Relaxed structures: LaCuAl3

In LaCuAl3, every Cu atom was replaced by Ni or Au. Each began in the structure of LaCuAl3, and the atoms and the lattice relaxed within its symmetry.

LaCuAl3 (I4mm), relaxed in PBE (VASP):
{"group": "I4mm", "cell": {"a": 4.292, "c": 10.748}, "sites": [["Al", "2a", 0, 0, 0.5973], ["Al", "4b", 0, 0.5, 0.253], ["Cu", "2a", 0, 0, 0.3703], ["La", "2a", 0, 0, 0.0025]]}

LaCuAl3 (I4mm), relaxed in revPBE (GPAW):
{"group": "I4mm", "cell": {"a": 4.316, "c": 10.833}, "sites": [["Al", "2a", 0, 0, 0.5977], ["Al", "4b", 0, 0.5, 0.2526], ["Cu", "2a", 0, 0, 0.3707], ["La", "2a", 0, 0, 0.0023]]}

LaNiAl3 (I4mm), relaxed in revPBE (GPAW):
{"group": "I4mm", "cell": {"a": 4.32, "c": 10.602}, "sites": [["Al", "2a", 0, 0, 0.5929], ["Al", "4b", 0, 0.5, 0.257], ["La", "2a", 0, 0, 0.0032], ["Ni", "2a", 0, 0, 0.3659]]}

LaAuAl3 (I4mm), relaxed in PBE (VASP):
{"group": "I4mm", "cell": {"a": 4.38, "c": 10.972}, "sites": [["Al", "2a", 0, 0, 0.6006], ["Al", "4b", 0, 0.5, 0.2478], ["Au", "2a", 0, 0, 0.3711], ["La", "2a", 0, 0, 0.0086]]}

LaAuAl3 (I4mm), relaxed in revPBE (GPAW):
{"group": "I4mm", "cell": {"a": 4.405, "c": 11.062}, "sites": [["Al", "2a", 0, 0, 0.601], ["Al", "4b", 0, 0.5, 0.2475], ["Au", "2a", 0, 0, 0.3715], ["La", "2a", 0, 0, 0.0085]]}

LaAuAl3 (I4mm), held on the lattice of LaCuAl3, relaxed in PBE (VASP):
{"group": "I4mm", "cell": {"a": 4.292, "c": 10.748}, "sites": [["Al", "2a", 0, 0, 0.6016], ["Al", "4b", 0, 0.5, 0.2472], ["Au", "2a", 0, 0, 0.3721], ["La", "2a", 0, 0, 0.008]]}

LaAuAl3 (I4mm), held on the lattice of LaCuAl3, relaxed in revPBE (GPAW):
{"group": "I4mm", "cell": {"a": 4.316, "c": 10.833}, "sites": [["Al", "2a", 0, 0, 0.6019], ["Al", "4b", 0, 0.5, 0.2469], ["Au", "2a", 0, 0, 0.3724], ["La", "2a", 0, 0, 0.0079]]}
